Relaxed structures: Al2B4N5P

Sheets with different numbers of (0001) layers were taken from layered Al2B4N5P, stacked as in the bulk. Each sheet stands free in vacuum, and its atoms and in-plane lattice relaxed.

Al2B4N5P (R3), relaxed in HSE06+D3 (VASP):
{"group": "R3", "cell": {"a": 4.868, "c": 19.635}, "sites": [["Al", "3a", 0, 0, 0.1758], ["Al", "3a", 0, 0, 0.8173], ["B", "3a", 0, 0, 0.5016], ["B", "9b", 0.0009, 0.617, 0.6649], ["N", "3a", 0, 0, 0.3281], ["N", "3a", 0, 0, 0.9971], ["N", "9b", 0.0013, 0.2934, 0.5015], ["P", "3a", 0, 0, 0.6808]]}

Al2B4N5P (R3), relaxed in rev-vdW-DF2 (Quantum ESPRESSO):
{"group": "R3", "cell": {"a": 4.91, "c": 19.153}, "sites": [["Al", "3a", 0, 0, 0.1832], ["Al", "3a", 0, 0, 0.822], ["B", "3a", 0, 0, 0.4978], ["B", "9b", 0.0506, 0.716, 0.669], ["N", "3a", 0, 0, 0.0031], ["N", "3a", 0, 0, 0.6723], ["N", "9b", 0.0419, 0.3738, 0.1644], ["P", "3a", 0, 0, 0.3214]]}

Al2B4N5P (R3), relaxed in r2SCAN+D3(BJ) (VASP):
{"group": "R3", "cell": {"a": 4.879, "c": 19.137}, "sites": [["Al", "3a", 0, 0, 0.1774], ["Al", "3a", 0, 0, 0.8169], ["B", "3a", 0, 0, 0.5022], ["B", "9b", 0.0012, 0.6177, 0.6644], ["N", "3a", 0, 0, 0.3274], ["N", "3a", 0, 0, 0.9967], ["N", "9b", 0.0013, 0.2936, 0.5022], ["P", "3a", 0, 0, 0.68]]}

A sheet of Al2B4N5P (R3), 1 layer, relaxed in HSE06+D3 (VASP):
12
Lattice="4.8784 0 0 -2.4392 4.2248 0 0 0 16.5074" pbc="T T F"
N 0 0 6.501
B 1.504 0.215 6.539
B 3.94 1.195 6.539
N 2.439 1.408 6.491
B 1.873 2.815 6.539
P 0 2.817 6.754
Al 0 2.817 9.637
N 3.153 0.175 9.85
N 1.014 1.406 9.85
B 2.439 1.408 9.864
N 3.15 2.643 9.85
Al 0 0 9.991

A sheet of Al2B4N5P (R3), 1 layer, relaxed in rev-vdW-DF2 (Quantum ESPRESSO):
12
Lattice="4.9152 0 0 -2.4576 4.2567 0 0 0 16.5074" pbc="T T F"
N 0 0 6.544
N 2.458 1.419 6.535
B 1.516 0.216 6.582
B 3.97 1.205 6.582
B 1.887 2.836 6.582
P 0 2.838 6.792
Al 0 2.838 9.567
N 3.176 0.179 9.81
N 1.024 1.417 9.81
B 2.458 1.419 9.824
N 3.172 2.661 9.81
Al 0 0 9.969

A sheet of Al2B4N5P (R3), 1 layer, relaxed in r2SCAN+D3(BJ) (VASP):
12
Lattice="4.8884 0 0 -2.4442 4.2334 0 0 0 16.5074" pbc="T T F"
N 0 0 6.538
N 2.444 1.411 6.528
B 1.508 0.214 6.579
B 3.949 1.199 6.579
B 1.875 2.82 6.579
P 0 2.822 6.793
Al 0 2.822 9.579
N 3.161 0.175 9.814
N 1.015 1.409 9.814
B 2.444 1.411 9.828
N 3.157 2.65 9.814
Al 0 0 9.96

A sheet of Al2B4N5P (R3), 2 layers, relaxed in HSE06+D3 (VASP):
24
Lattice="4.874 0 0 -2.437 4.221 0 0 0 22.8691" pbc="T T F"
N 0 0 6.393
B 1.502 0.215 6.436
B 3.937 1.193 6.436
N 2.437 1.407 6.386
B 1.872 2.813 6.436
P 0 2.814 6.662
Al 0 2.814 9.483
N 3.152 0.174 9.733
N 1.012 1.405 9.733
B 2.437 1.407 9.743
N 3.148 2.642 9.733
Al 0 0 9.939
N 0 0 12.916
B -0.572 1.411 13.001
N 0 2.814 12.965
B 1.501 3.02 13.001
B -0.929 4.011 13.001
P 2.437 1.407 13.285
Al 2.437 1.407 16.091
B 0 0 16.337
N 0.71 1.234 16.322
N -1.723 2.989 16.322
N 1.013 4.219 16.322
Al 0 2.814 16.473

A sheet of Al2B4N5P (R3), 2 layers, relaxed in rev-vdW-DF2 (Quantum ESPRESSO):
24
Lattice="4.9128 0 0 -2.4564 4.2546 0 0 0 22.8691" pbc="T T F"
N 0 0 6.538
N 2.456 1.418 6.532
B 1.514 0.217 6.58
B 3.968 1.203 6.58
B 1.887 2.835 6.58
P 0 2.836 6.791
Al 0 2.836 9.516
N 3.176 0.177 9.802
N 1.022 1.416 9.802
B 2.456 1.418 9.809
N 3.171 2.662 9.802
Al 0 0 10.047
N 0 0 12.849
B -0.577 1.425 12.937
N 0 2.836 12.911
B 1.511 3.042 12.937
B -0.934 4.042 12.937
P 2.456 1.418 13.206
Al 2.456 1.418 15.921
B 0 0 16.194
N 0.714 1.242 16.178
N -1.738 3.015 16.178
N 1.024 4.252 16.178
Al 0 2.836 16.344

A sheet of Al2B4N5P (R3), 2 layers, relaxed in r2SCAN+D3(BJ) (VASP):
24
Lattice="4.8834 0 0 -2.4417 4.2291 0 0 0 22.8691" pbc="T T F"
N 0 0 6.512
N 2.442 1.41 6.505
B 1.506 0.214 6.559
B 3.945 1.197 6.559
B 1.874 2.818 6.559
P 0 2.819 6.787
Al 0 2.819 9.514
N 3.159 0.173 9.792
N 1.012 1.407 9.792
B 2.442 1.41 9.8
N 3.154 2.649 9.792
Al 0 0 10.027
N 0 0 12.848
B -0.576 1.416 12.944
N 0 2.819 12.913
B 1.504 3.022 12.944
B -0.928 4.02 12.944
P 2.442 1.41 13.235
Al 2.442 1.41 15.947
B 0 0 16.216
N 0.712 1.238 16.201
N -1.726 2.993 16.201
N 1.014 4.227 16.201
Al 0 2.819 16.356
